Relaxed structures: MnCo2Ga4

One point defect at a time was put into MnCo2Ga4: Mn-on-Co antisite (8-fold site); Co vacancy (12-fold site); Ga vacancy. The perfect cell has 28 atoms. Its lattice was held, and the atoms relaxed.

MnCo2Ga4 (P4/mmm), spin-polarized, relaxed in PBEsol:
{"group": "P4/mmm", "cell": {"a": 3.99, "c": 5.703}, "sites": [["Co", "1b", 0, 0, 0.5], ["Co", "1c", 0.5, 0.5, 0], ["Ga", "4i", 0, 0.5, 0.2662], ["Mn", "1a", 0, 0, 0]]}

A neutral Mn-on-Co antisite (8-fold site) in MnCo2Ga4 (P4/mmm), 28-atom cell, spin-polarized, relaxed in PBEsol:
{"group": "I4mm", "cell": {"a": 5.642, "c": 22.813}, "sites": [["Co", "2a", 0, 0, 0.3733], ["Co", "2a", 0, 0, 0.6251], ["Co", "2a", 0, 0, 0.877], ["Co", "4b", 0, 0.5, 0.2506], ["Co", "4b", 0, 0.5, 0.4993], ["Ga", "8c", 0.2473, 0.2473, 0.8168], ["Ga", "8c", 0.2474, 0.2474, 0.4334], ["Ga", "8c", 0.2479, 0.2479, 0.566], ["Ga", "8c", 0.2492, 0.2492, 0.6837], ["Mn", "2a", 0, 0, 0.1246], ["Mn", "2a", 0, 0, 0.2515], ["Mn", "2a", 0, 0, 0.4999], ["Mn", "2a", 0, 0, 0.7496], ["Mn", "2a", 0, 0, 0.9993]]}

A neutral Mn-on-Co antisite (8-fold site) in MnCo2Ga4 (P4/mmm), 28-atom cell, spin-polarized, relaxed in r2SCAN (doubtful):
{"group": "I4mm", "cell": {"a": 5.679, "c": 23.37}, "sites": [["Co", "2a", 0, 0, 0.3751], ["Co", "2a", 0, 0, 0.6246], ["Co", "2a", 0, 0, 0.8754], ["Co", "4b", 0, 0.5, 0.2504], ["Co", "4b", 0, 0.5, 0.4993], ["Ga", "8c", 0.2432, 0.2432, 0.5662], ["Ga", "8c", 0.2466, 0.2466, 0.6837], ["Ga", "8c", 0.2483, 0.2483, 0.9314], ["Ga", "8c", 0.2496, 0.2496, 0.8188], ["Mn", "2a", 0, 0, 0.0015], ["Mn", "2a", 0, 0, 0.1239], ["Mn", "2a", 0, 0, 0.2517], ["Mn", "2a", 0, 0, 0.496], ["Mn", "2a", 0, 0, 0.7521]]}

A neutral Co vacancy (12-fold site) in MnCo2Ga4 (P4/mmm), 28-atom cell, spin-polarized, relaxed in PBEsol:
{"group": "I4/mmm", "cell": {"a": 5.642, "c": 22.813}, "sites": [["Co", "2b", 0, 0, 0.5], ["Co", "4e", 0, 0, 0.2493], ["Co", "8g", 0, 0.5, 0.1234], ["Ga", "16m", 0.2492, 0.2492, 0.3173], ["Ga", "16m", 0.2497, 0.2497, 0.0651], ["Mn", "4c", 0, 0.5, 0], ["Mn", "4d", 0, 0.5, 0.25]]}

A neutral Co vacancy (12-fold site) in MnCo2Ga4 (P4/mmm), 28-atom cell, spin-polarized, relaxed in r2SCAN (doubtful):
{"group": "I4/mmm", "cell": {"a": 5.679, "c": 23.37}, "sites": [["Co", "2b", 0, 0, 0.5], ["Co", "4e", 0, 0, 0.2485], ["Co", "8g", 0, 0.5, 0.1238], ["Ga", "16m", 0.2478, 0.2478, 0.3182], ["Ga", "16m", 0.249, 0.249, 0.4314], ["Mn", "4c", 0, 0.5, 0], ["Mn", "4d", 0, 0.5, 0.25]]}

A neutral Ga vacancy in MnCo2Ga4 (P4/mmm), 28-atom cell, spin-polarized, relaxed in PBEsol:
27
Lattice="-3.9896 3.9896 0 -3.9896 -3.9896 0 3.9896 0 11.4065" pbc="T T T"
Co -5.959 -1.995 0.017
Co -2.021 -1.995 0.017
Mn -3.99 -3.87 0.061
Mn -3.99 -0.119 0.061
Ga -5.984 0 1.533
Ga -1.995 0 1.533
Ga -3.99 1.995 1.473
Co -3.99 0.004 2.825
Co 0 -0.004 2.825
Ga -3.99 -1.995 4.1
Ga -5.984 0 4.162
Ga -1.995 0 4.162
Ga -3.99 1.995 4.15
Co -1.993 -1.995 5.687
Mn -3.99 -0.004 5.696
Mn 0 0.004 5.696
Co -1.996 1.995 5.687
Ga 0 -1.995 7.225
Ga -1.995 0 7.225
Ga 1.995 0 7.225
Ga 0 1.995 7.222
Co -3.99 -0.013 8.567
Co 0 0.013 8.567
Ga 0 -1.995 9.879
Ga -1.995 0 9.904
Ga 1.995 0 9.904
Ga 0 1.995 9.954

A neutral Ga vacancy in MnCo2Ga4 (P4/mmm), 28-atom cell, spin-polarized, relaxed in r2SCAN (doubtful):
27
Lattice="-4.0153 4.0153 0 -4.0153 -4.0153 0 4.0153 0 11.6849" pbc="T T T"
Co -5.948 -2.008 0.042
Co -2.082 -2.008 0.042
Mn -4.015 -3.946 0.062
Mn -4.015 -0.069 0.062
Ga -6.023 0 1.625
Ga -2.008 0 1.625
Ga -4.015 2.008 1.576
Co -4.015 0.001 2.896
Co 0 -0.001 2.896
Ga -4.015 -2.008 4.179
Ga -6.023 0 4.242
Ga -2.008 0 4.242
Ga -4.015 2.008 4.225
Co -2.003 -2.008 5.824
Mn -4.015 0 5.835
Mn 0 0 5.835
Co -2.012 2.008 5.824
Ga 0 -2.008 7.429
Ga -2.008 0 7.424
Ga 2.008 0 7.424
Ga 0 2.008 7.425
Co -4.015 -0.006 8.775
Co 0 0.006 8.775
Ga 0 -2.008 10.082
Ga -2.008 0 10.09
Ga 2.008 0 10.09
Ga 0 2.008 10.116
